Relaxed structures: Fe2IrCo2NiGa2

In Fe2IrCo2NiGa2, every Ir atom was replaced by Cu, Rh, Pt or Au. Each began in the structure of Fe2IrCo2NiGa2, and the atoms and the lattice relaxed within its symmetry.

Fe2RhCo2NiGa2 (P-4m2), spin-polarized, relaxed in r2SCAN:
{"group": "P-4m2", "cell": {"a": 4.1, "c": 5.808}, "sites": [["Co", "1a", 0, 0, 0], ["Co", "1c", 0.5, 0.5, 0.5], ["Fe", "2g", 0, 0.5, 0.2436], ["Ga", "2g", 0, 0.5, 0.7572], ["Ni", "1b", 0.5, 0.5, 0], ["Rh", "1d", 0, 0, 0.5]]}

Fe2RhCo2NiGa2 (P-4m2), spin-polarized, relaxed in HISS:
{"group": "P-4m2", "cell": {"a": 4.116, "c": 5.848}, "sites": [["Co", "1a", 0, 0, 0], ["Co", "1c", 0.5, 0.5, 0.5], ["Fe", "2g", 0, 0.5, 0.2444], ["Ga", "2g", 0, 0.5, 0.7548], ["Ni", "1b", 0.5, 0.5, 0], ["Rh", "1d", 0, 0, 0.5]]}

Fe2RhCo2NiGa2 (P-4m2), spin-polarized, relaxed in HSE06:
{"group": "P-4m2", "cell": {"a": 4.126, "c": 5.857}, "sites": [["Co", "1a", 0, 0, 0], ["Co", "1c", 0.5, 0.5, 0.5], ["Fe", "2g", 0, 0.5, 0.2444], ["Ga", "2g", 0, 0.5, 0.7544], ["Ni", "1b", 0.5, 0.5, 0], ["Rh", "1d", 0, 0, 0.5]]}

Fe2AuCo2NiGa2 (P-4m2), spin-polarized, relaxed in r2SCAN (doubtful: it relaxed to a cell whose proportions differ from the given one's by over 8%):
{"group": "P-4m2", "cell": {"a": 3.91, "c": 6.63}, "sites": [["Au", "1d", 0, 0, 0.5], ["Co", "1a", 0, 0, 0], ["Co", "1c", 0.5, 0.5, 0.5], ["Fe", "2g", 0, 0.5, 0.2316], ["Ga", "2g", 0, 0.5, 0.7708], ["Ni", "1b", 0.5, 0.5, 0]]}
